Computed properties of AgCd2GaSe3S (Cm)

AgCd2GaSe3S was built from AgCd2GaS4 (I-42m) by replacing 75% of the S by Se in an ordered pattern.

How was it computed?
We optimised the atoms and lattice with plane-wave r2SCAN in our DFT code, keeping the symmetry. We then ran the hybrid HSE06 (VASP) on the result. For comparison we relaxed it with PBEsol (our DFT code).

Computing times, on virtual CPUs of a shared AMD EPYC server
Method | k-points | One run
r2SCAN (our DFT code) | 6×6×6 | 3.8 min on 1 CPU
PBEsol (our DFT code) | 6×6×6 | 2.2 min on 1 CPU
HISS (our DFT code) | 3×3×3 | 2 min on 1 CPU
HSE06 (VASP) | 3×3×3 | not given
One run is the wall time to compute the 8-atom cell from scratch, at fixed geometry with those k-points, plus any analysis of its bands, orbitals and charges, which differs between methods.

The formation energy's elemental references include the S8 molecule.

Where are the atoms?
data_AgCd2GaSe3S
_symmetry_space_group_name_H-M 'Cm'
_symmetry_Int_Tables_number 8
_cell_length_a 8.505
_cell_length_b 8.515
_cell_length_c 7.097
_cell_angle_alpha 90
_cell_angle_beta 126.17
_cell_angle_gamma 90
loop_
_atom_site_label
_atom_site_fract_x
_atom_site_fract_y
_atom_site_fract_z
Se1 0.379 0.2346 0.7662
S1 0.3908 0 0.2368
Se2 0.8467 0 0.2302
Ga1 0.4947 0 0.0025
Ag1 0.0218 0 0.013
Cd1 0.494 0.2447 0.4925

Cd has 1 S at 2.55 and 3 Se at 2.64 to 2.65 Å; Ga has 1 S at 2.30 and 3 Se at 2.41 to 2.42 Å; Ag has 1 S at 2.55 and 3 Se at 2.67 to 2.70 Å.

What does the calculation predict?
Property | r2SCAN | HSE06 | PBEsol
Band gap (eV) | 1.02 | 1.60 | 0.46
Formation energy (eV/atom) | −0.671 | n/a | −0.510
Volume per atom (Å³) | 25.93 | n/a | 25.26
Bulk modulus (GPa) | n/a | n/a | 58
Harmonic-mean electron mass (m_e) | 0.112 | n/a | 0.063
Harmonic-mean hole mass (m_e) | 0.33 | n/a | 0.19

In r2SCAN the gap is direct; the valence edge is mainly Se p.

What is known of its stability?
At 0 K, r2SCAN finds no imaginary vibration at the zone centre.